Tetragonal La2V2ZnGa8 from first principles

The starting structure is that of La2NiGa10 (I4/mmm), with the Ga on one of its sites replaced by V, and Ni replaced by Zn.

Method
VASP relaxed the atoms and the lattice in PBE, with PBE PAW potentials (V_pv, Zn, Ga_d, La), a 520 eV cutoff, Gaussian smearing of 0.1 eV and 6×6×6 k-points along the computed cell's own vectors. The spins are collinear and spin–orbit coupling is left out, so no moment has an orbital part. An atom's moment is the part within a sphere round it, so the atoms' moments needn't add up to the cell's. In a test, such moments on V to Ni lay typically 0.2 to 0.4 μB from measured ordered moments. In a test, a search of spin orders like the one below ended with antiparallel spins for three in four known antiferromagnets, and with parallel ones for seven in eight ferromagnets.

Computing times, on virtual CPUs of a shared server
Method | k-points | Work | Runs | Total CPU time
PBE (VASP) | 6×6×6 | 1 cell of 13 atoms, relaxed | 11 | 9.8 h
A total includes any relaxation, mostly from another method's geometry, and further runs for band edges, spin states, other properties or references, whose cells and meshes can differ.

The PBE formation energy is against the pure elements, each relaxed by the same method, and has no fitted corrections. In a test on known compounds, such values lay typically 0.05 eV per atom from measured enthalpies, and over 0.18 in one case of ten. It doesn't show whether the crystal is stable against other compounds.

Structure
The crystal is tetragonal (I4/mmm). Its 13-atom cell in JSON:
{"lattice_angstrom": [[0.0, -4.3054, 0.0], [-4.3054, 0.0, 0.0], [2.1527, -2.1527, -13.9095]], "species": ["V", "V", "Zn", "Ga", "Ga", "Ga", "Ga", "Ga", "Ga", "Ga", "Ga", "La", "La"], "fractional": [[0.75, 0.75, 0.5], [0.25, 0.25, 0.5], [0.5, 0.5, 0.0], [0.5512, 0.9488, 0.8976], [0.0512, 0.4488, 0.8976], [0.4488, 0.0512, 0.1024], [0.9488, 0.5512, 0.1024], [0.8953, 0.1047, 0.2093], [0.1047, 0.8953, 0.7907], [0.8041, 0.1959, 0.3919], [0.1959, 0.8041, 0.6081], [0.6463, 0.3537, 0.7074], [0.3537, 0.6463, 0.2925]]}

Spin moments in μB, in the same order of atoms:
PBE: 1.35 −1.35 0.00 0.00 0.00 0.00 0.00 0.00 0.00 0.00 0.00 0.00 0.00

Results
Net spin moment of the 13-atom cell: PBE gives 0.00 μB
Formation energy: PBE gives −0.251 eV/atom
Volume: PBE gives 19.83 Å³ per atom

In PBE the state given has antiparallel spins that cancel, and no gap or one of under 0.1 eV. Its spins started with sizes of 2.5 μB on V. The crystal was first relaxed from a start with parallel spins, and two other patterns of signs were then tried at that geometry. The lower lay 7 meV per atom of V below the first state, so it was relaxed in its turn and is the one given. The first had no atom with a moment of 0.1 μB or more, with a net moment of 0.02 μB for this cell. So small a difference leaves the true order open. The relaxation kept the symmetry of the atoms and their starting spins. Any distortions of under 0.02 Å were then averaged out.